Relaxed structures: CaAlSi

Films of CaAlSi with (11-20) faces were cut to different thicknesses. Each has the bulk's composition, and bare surfaces. Indices refer to the conventional cell of the ordered crystal (P-6m2). The in-plane lattice was held at the bulk's, and all atoms relaxed.

The (11-20) surface of CaAlSi (P-6m2), 4.2 Å film, relaxed in PBE (GPAW):
6
Lattice="7.2943 0 0 0 4.3856 0 0 0 15.1057" pbc="T T F"
Al 1.129 2.193 6.31
Ca 3.789 0 6.63
Si 6.024 2.193 6.732
Si 2.376 2.193 8.374
Ca 0.142 0 8.476
Al 4.776 2.193 8.796

The (11-20) surface of CaAlSi (P-6m2), 8.4 Å film, relaxed in PBE (GPAW):
12
Lattice="7.2943 0 0 0 4.3856 0 0 0 19.3171" pbc="T T F"
Al 1.184 2.193 6.281
Ca 3.8 0 6.437
Si 6.023 2.193 6.523
Ca 7.28 0 8.53
Si 2.384 2.193 8.501
Al 4.859 2.193 8.643
Al 1.212 2.193 10.674
Ca 3.633 0 10.787
Si 6.032 2.193 10.816
Si 2.376 2.193 12.794
Ca 0.153 0 12.881
Al 4.831 2.193 13.036

The (11-20) surface of CaAlSi (P-6m2), 12.6 Å film, relaxed in PBE (GPAW):
18
Lattice="7.2943 0 0 0 4.3856 0 0 0 23.5284" pbc="T T F"
Al 1.223 2.193 6.237
Ca 3.808 0 6.371
Si 6.026 2.193 6.461
Ca 0.008 0 8.456
Si 2.391 2.193 8.509
Al 4.868 2.193 8.577
Ca 3.618 0 10.691
Al 1.2 2.193 10.654
Si 6.034 2.193 10.738
Ca 7.265 0 12.837
Si 2.387 2.193 12.79
Al 4.848 2.193 12.875
Al 1.221 2.193 14.951
Si 6.038 2.193 15.02
Ca 3.656 0 15.073
Si 2.379 2.193 17.067
Ca 0.16 0 17.157
Al 4.87 2.193 17.292

The (11-20) surface of CaAlSi (P-6m2), 16.8 Å film, relaxed in PBE (GPAW):
24
Lattice="7.2943 0 0 0 4.3856 0 0 0 27.7398" pbc="T T F"
Al 1.241 2.193 6.226
Ca 3.823 0 6.35
Si 6.038 2.193 6.445
Ca 0.018 0 8.442
Si 2.401 2.193 8.51
Al 4.878 2.193 8.556
Ca 3.62 0 10.644
Al 1.211 2.193 10.65
Si 6.048 2.193 10.72
Ca 7.265 0 12.778
Si 2.389 2.193 12.802
Al 4.833 2.193 12.824
Al 1.186 2.193 14.916
Si 6.036 2.193 14.938
Ca 3.618 0 14.962
Si 2.401 2.193 17.02
Ca 7.267 0 17.096
Al 4.858 2.193 17.089
Al 1.231 2.193 19.183
Si 6.049 2.193 19.23
Ca 3.665 0 19.298
Si 2.391 2.193 21.295
Ca 0.175 0 21.389
Al 4.889 2.193 21.514
